Relaxed structures: Ga4Al2N3P3

In Ga4Al2N3P3, every Ga atom was replaced by B or In. Each began in the structure of Ga4Al2N3P3, and the atoms and the lattice relaxed within its symmetry.

Ga4Al2N3P3 (C222), relaxed in r2SCAN:
{"group": "C222", "cell": {"a": 4.975, "b": 14.874, "c": 4.942}, "sites": [["Al", "4k", 0.25, 0.25, 0.8066], ["Ga", "8l", 0.2485, 0.0842, 0.2094], ["N", "2a", 0, 0, 0], ["N", "4g", 0, 0.3293, 0], ["P", "2c", 0, 0.5, 0.5], ["P", "4h", 0, 0.1696, 0.5]]}

Ga4Al2N3P3 (C222), relaxed in PBEsol:
{"group": "C222", "cell": {"a": 4.97, "b": 14.849, "c": 4.937}, "sites": [["Al", "4k", 0.25, 0.25, 0.8083], ["Ga", "8l", 0.2483, 0.0842, 0.2086], ["N", "2a", 0, 0, 0], ["N", "4g", 0, 0.3299, 0], ["P", "2c", 0, 0.5, 0.5], ["P", "4h", 0, 0.1699, 0.5]]}

Ga4Al2N3P3 (C222), relaxed in r2SCAN+rVV10:
{"group": "C222", "cell": {"a": 4.965, "b": 14.843, "c": 4.93}, "sites": [["Al", "4k", 0.25, 0.25, 0.8068], ["Ga", "8l", 0.2485, 0.0842, 0.209], ["N", "2a", 0, 0, 0], ["N", "4g", 0, 0.3295, 0], ["P", "2c", 0, 0.5, 0.5], ["P", "4h", 0, 0.1696, 0.5]]}

B4Al2N3P3 (C222), relaxed in PBEsol:
{"group": "C222", "cell": {"a": 4.337, "b": 13.537, "c": 4.252}, "sites": [["Al", "4k", 0.25, 0.25, 0.8211], ["B", "8l", 0.2459, 0.426, 0.2023], ["N", "2a", 0, 0, 0], ["N", "4g", 0, 0.36, 0], ["P", "2c", 0, 0.5, 0.5], ["P", "4h", 0, 0.15, 0.5]]}

In4Al2N3P3 (C222), relaxed in PBEsol:
{"group": "C222", "cell": {"a": 5.235, "b": 15.848, "c": 5.233}, "sites": [["Al", "4k", 0.25, 0.25, 0.811], ["In", "8l", 0.2468, 0.0894, 0.2117], ["N", "2a", 0, 0, 0], ["N", "4g", 0, 0.3171, 0], ["P", "2c", 0, 0.5, 0.5], ["P", "4h", 0, 0.1809, 0.5]]}

In4Al2N3P3 (C222), relaxed in r2SCAN+rVV10:
{"group": "C222", "cell": {"a": 5.233, "b": 15.901, "c": 5.219}, "sites": [["Al", "4k", 0.25, 0.25, 0.8092], ["In", "8l", 0.2474, 0.0894, 0.211], ["N", "2a", 0, 0, 0], ["N", "4g", 0, 0.3165, 0], ["P", "2c", 0, 0.5, 0.5], ["P", "4h", 0, 0.1802, 0.5]]}

In4Al2N3P3 (C222), held on the lattice of Ga4Al2N3P3, relaxed in r2SCAN:
{"group": "C222", "cell": {"a": 4.975, "b": 14.873, "c": 4.943}, "sites": [["Al", "4k", 0.25, 0.25, 0.8111], ["In", "8l", 0.2478, 0.0902, 0.2085], ["N", "2a", 0, 0, 0], ["N", "4g", 0, 0.3169, 0], ["P", "2c", 0, 0.5, 0.5], ["P", "4h", 0, 0.1826, 0.5]]}

In4Al2N3P3 (C222), held on the lattice of Ga4Al2N3P3, relaxed in PBEsol:
{"group": "C222", "cell": {"a": 4.969, "b": 14.847, "c": 4.938}, "sites": [["Al", "4k", 0.25, 0.25, 0.8146], ["In", "8l", 0.2464, 0.0902, 0.2098], ["N", "2a", 0, 0, 0], ["N", "4g", 0, 0.318, 0], ["P", "2c", 0, 0.5, 0.5], ["P", "4h", 0, 0.1839, 0.5]]}
